Relaxed structures: BiVO4

The amount of P in BiVO4 was varied, by putting it in place of one V atom in cells of 48 and 24 atoms. In each cell the atoms and the lattice relaxed.

P substituting for V in BiVO4 (I41/amd), 12.5% P, relaxed in HSE06 (our DFT code):
{"group": "I-42m", "cell": {"a": 10.329, "c": 12.76}, "sites": [["Bi", "4c", 0, 0.5, 0], ["Bi", "4e", 0, 0, 0.2609], ["Bi", "8i", 0.2452, 0.2452, 0.8783], ["O", "8i", 0.0825, 0.0825, 0.424], ["O", "8i", 0.0911, 0.0911, 0.9173], ["O", "8i", 0.1593, 0.1593, 0.2131], ["O", "8i", 0.1611, 0.1611, 0.7123], ["O", "16j", 0.0886, 0.4087, 0.8347], ["O", "16j", 0.1578, 0.3376, 0.0431], ["P", "2b", 0, 0, 0.5], ["V", "2a", 0, 0, 0], ["V", "4d", 0, 0.5, 0.25], ["V", "8i", 0.2481, 0.2481, 0.1279]]}

P substituting for V in BiVO4 (I41/amd), 12.5% P, relaxed in PBEsol (our DFT code):
{"group": "I-42m", "cell": {"a": 10.311, "c": 12.749}, "sites": [["Bi", "4c", 0, 0.5, 0], ["Bi", "4e", 0, 0, 0.2574], ["Bi", "8i", 0.248, 0.248, 0.8789], ["O", "8i", 0.0833, 0.0833, 0.4234], ["O", "8i", 0.0916, 0.0916, 0.916], ["O", "8i", 0.1586, 0.1586, 0.2149], ["O", "8i", 0.1605, 0.1605, 0.7131], ["O", "16j", 0.0903, 0.4088, 0.8354], ["O", "16j", 0.1573, 0.3387, 0.0427], ["P", "2b", 0, 0, 0.5], ["V", "2a", 0, 0, 0], ["V", "4d", 0, 0.5, 0.25], ["V", "8i", 0.2482, 0.2482, 0.1283]]}

P substituting for V in BiVO4 (I41/amd), 12.5% P, relaxed in r2SCAN (our DFT code):
{"group": "I-42m", "cell": {"a": 10.311, "c": 12.819}, "sites": [["Bi", "4c", 0, 0.5, 0], ["Bi", "4e", 0, 0, 0.259], ["Bi", "8i", 0.2471, 0.2471, 0.8788], ["O", "8i", 0.083, 0.083, 0.4244], ["O", "8i", 0.0917, 0.0917, 0.9166], ["O", "8i", 0.1585, 0.1585, 0.2139], ["O", "8i", 0.1606, 0.1606, 0.7127], ["O", "16j", 0.0898, 0.4084, 0.8349], ["O", "16j", 0.1573, 0.3385, 0.043], ["P", "2b", 0, 0, 0.5], ["V", "2a", 0, 0, 0], ["V", "4d", 0, 0.5, 0.25], ["V", "8i", 0.2482, 0.2482, 0.1281]]}

P substituting for V in BiVO4 (I41/amd), 12.5% P, relaxed in HISS (our DFT code):
{"group": "I-42m", "cell": {"a": 10.258, "c": 12.739}, "sites": [["Bi", "4c", 0, 0.5, 0], ["Bi", "4e", 0, 0, 0.2608], ["Bi", "8i", 0.2453, 0.2453, 0.8782], ["O", "8i", 0.0825, 0.0825, 0.4243], ["O", "8i", 0.0912, 0.0912, 0.9177], ["O", "8i", 0.1593, 0.1593, 0.2124], ["O", "8i", 0.1611, 0.1611, 0.7121], ["O", "16j", 0.0884, 0.4085, 0.8344], ["O", "16j", 0.1579, 0.3377, 0.0433], ["P", "2b", 0, 0, 0.5], ["V", "2a", 0, 0, 0], ["V", "4d", 0, 0.5, 0.25], ["V", "8i", 0.2482, 0.2482, 0.1277]]}

P substituting for V in BiVO4 (I41/amd), 25% P, relaxed in HSE06 (our DFT code):
{"group": "P-4m2", "cell": {"a": 7.277, "c": 6.343}, "sites": [["Bi", "1a", 0, 0, 0], ["Bi", "1c", 0.5, 0.5, 0.5], ["Bi", "2g", 0, 0.5, 0.7343], ["O", "4j", 0, 0.1668, 0.6513], ["O", "4j", 0, 0.3207, 0.0658], ["O", "4k", 0.1801, 0.5, 0.4081], ["O", "4k", 0.3195, 0.5, 0.8297], ["P", "1d", 0, 0, 0.5], ["V", "1b", 0.5, 0.5, 0], ["V", "2g", 0, 0.5, 0.237]]}

P substituting for V in BiVO4 (I41/amd), 25% P, relaxed in PBEsol (our DFT code):
{"group": "P-4m2", "cell": {"a": 7.268, "c": 6.342}, "sites": [["Bi", "1a", 0, 0, 0], ["Bi", "1c", 0.5, 0.5, 0.5], ["Bi", "2g", 0, 0.5, 0.7333], ["O", "4j", 0, 0.168, 0.6529], ["O", "4j", 0, 0.3195, 0.063], ["O", "4k", 0.1817, 0.5, 0.4084], ["O", "4k", 0.3179, 0.5, 0.8283], ["P", "1d", 0, 0, 0.5], ["V", "1b", 0.5, 0.5, 0], ["V", "2g", 0, 0.5, 0.2359]]}

P substituting for V in BiVO4 (I41/amd), 25% P, relaxed in r2SCAN (our DFT code):
{"group": "P-4m2", "cell": {"a": 7.266, "c": 6.373}, "sites": [["Bi", "1a", 0, 0, 0], ["Bi", "1c", 0.5, 0.5, 0.5], ["Bi", "2g", 0, 0.5, 0.7335], ["O", "4j", 0, 0.1675, 0.6509], ["O", "4j", 0, 0.3194, 0.0645], ["O", "4k", 0.1816, 0.5, 0.4081], ["O", "4k", 0.318, 0.5, 0.8292], ["P", "1d", 0, 0, 0.5], ["V", "1b", 0.5, 0.5, 0], ["V", "2g", 0, 0.5, 0.2364]]}

P substituting for V in BiVO4 (I41/amd), 25% P, relaxed in rVV10 (VASP):
{"group": "P-4m2", "cell": {"a": 7.34, "c": 6.466}, "sites": [["Bi", "1a", 0, 0, 0], ["Bi", "1c", 0.5, 0.5, 0.5], ["Bi", "2g", 0, 0.5, 0.7318], ["O", "4j", 0, 0.1677, 0.6511], ["O", "4j", 0, 0.3185, 0.0626], ["O", "4k", 0.1829, 0.5, 0.4074], ["O", "4k", 0.3167, 0.5, 0.8287], ["P", "1d", 0, 0, 0.5], ["V", "1b", 0.5, 0.5, 0], ["V", "2g", 0, 0.5, 0.2352]]}

P substituting for V in BiVO4 (I41/amd), 25% P, relaxed in HISS (our DFT code):
{"group": "P-4m2", "cell": {"a": 7.227, "c": 6.332}, "sites": [["Bi", "1a", 0, 0, 0], ["Bi", "1c", 0.5, 0.5, 0.5], ["Bi", "2g", 0, 0.5, 0.7347], ["O", "4j", 0, 0.1671, 0.6505], ["O", "4j", 0, 0.3206, 0.0669], ["O", "4k", 0.1801, 0.5, 0.4078], ["O", "4k", 0.3195, 0.5, 0.8304], ["P", "1d", 0, 0, 0.5], ["V", "1b", 0.5, 0.5, 0], ["V", "2g", 0, 0.5, 0.2374]]}
